Relaxed structures: TiMo2SiC4

The amount of Ta in TiMo2SiC4 was varied, by putting it in place of one Mo atom (site 4 of 4) in cells of 48 and 16 atoms. In each cell the atoms and the lattice relaxed.

Ta substituting for Mo (site 4 of 4) in TiMo2SiC4 (P3m1), 8.33% Ta, relaxed in r2SCAN:
{"group": "P31m", "cell": {"a": 5.543, "c": 22.19}, "sites": [["C", "1a", 0, 0, 0.2575], ["C", "1a", 0, 0, 0.5014], ["C", "1a", 0, 0, 0.7552], ["C", "1a", 0, 0, 0.998], ["C", "2b", "1/3", "2/3", 0.003], ["C", "2b", "1/3", "2/3", 0.2582], ["C", "2b", "1/3", "2/3", 0.5009], ["C", "2b", "1/3", "2/3", 0.755], ["C", "3c", 0, 0.3339, 0.6285], ["C", "3c", 0, 0.3374, 0.1291], ["C", "3c", 0, 0.6666, 0.867], ["C", "3c", 0, 0.6669, 0.3704], ["Mo", "2b", "1/3", "2/3", 0.0942], ["Mo", "3c", 0, 0.3333, 0.7158], ["Mo", "3c", 0, 0.6629, 0.9638], ["Mo", "3c", 0, 0.6672, 0.4653], ["Si", "1a", 0, 0, 0.3429], ["Si", "1a", 0, 0, 0.8424], ["Si", "2b", "1/3", "2/3", 0.3432], ["Si", "2b", "1/3", "2/3", 0.8427], ["Ta", "1a", 0, 0, 0.0921], ["Ti", "1a", 0, 0, 0.5957], ["Ti", "2b", "1/3", "2/3", 0.5952], ["Ti", "3c", 0, 0.3342, 0.2222]]}

Ta substituting for Mo (site 4 of 4) in TiMo2SiC4 (P3m1), 8.33% Ta, relaxed in PBEsol:
{"group": "P31m", "cell": {"a": 5.505, "c": 22.145}, "sites": [["C", "1a", 0, 0, 0.2576], ["C", "1a", 0, 0, 0.5018], ["C", "1a", 0, 0, 0.7554], ["C", "1a", 0, 0, 0.9977], ["C", "2b", "1/3", "2/3", 0.0034], ["C", "2b", "1/3", "2/3", 0.2582], ["C", "2b", "1/3", "2/3", 0.5009], ["C", "2b", "1/3", "2/3", 0.7552], ["C", "3c", 0, 0.3343, 0.6282], ["C", "3c", 0, 0.3375, 0.1293], ["C", "3c", 0, 0.6666, 0.8676], ["C", "3c", 0, 0.667, 0.3708], ["Mo", "2b", "1/3", "2/3", 0.0942], ["Mo", "3c", 0, 0.3333, 0.7153], ["Mo", "3c", 0, 0.662, 0.9634], ["Mo", "3c", 0, 0.6675, 0.465], ["Si", "1a", 0, 0, 0.3431], ["Si", "1a", 0, 0, 0.8426], ["Si", "2b", "1/3", "2/3", 0.3434], ["Si", "2b", "1/3", "2/3", 0.843], ["Ta", "1a", 0, 0, 0.0917], ["Ti", "1a", 0, 0, 0.5954], ["Ti", "2b", "1/3", "2/3", 0.5947], ["Ti", "3c", 0, 0.3341, 0.222]]}

Ta substituting for Mo (site 4 of 4) in TiMo2SiC4 (P3m1), 25% Ta, relaxed in r2SCAN:
16
Lattice="3.2145 0 0 -1.6073 2.7839 0 0 0 22.2137" pbc="T T T"
C 0 1.856 -0.001
Ta 0 1.856 2.093
C 1.607 0.928 2.915
Ti 1.607 0.928 4.971
C 0 1.856 5.753
Si 0 1.856 7.639
C 0 0 8.247
Mo 0 0 10.346
C 0 1.856 11.131
Ti 0 1.856 13.224
C 1.607 0.928 13.95
Mo 1.607 0.928 15.886
C 0 1.856 16.746
Si 0 1.856 18.688
C 0 0 19.234
Mo 0 0 21.377

Ta substituting for Mo (site 4 of 4) in TiMo2SiC4 (P3m1), 25% Ta, relaxed in PBEsol:
16
Lattice="3.1938 0 0 -1.5969 2.766 0 0 0 22.1582" pbc="T T T"
C 0 1.844 0.001
Ta 0 1.844 2.086
C 1.597 0.922 2.914
Ti 1.597 0.922 4.955
C 0 1.844 5.741
Si 0 1.844 7.627
C 0 0 8.237
Mo 0 0 10.318
C 0 1.844 11.107
Ti 0 1.844 13.185
C 1.597 0.922 13.907
Mo 1.597 0.922 15.836
C 0 1.844 16.704
Si 0 1.844 18.646
C 0 0 19.193
Mo 0 0 21.313
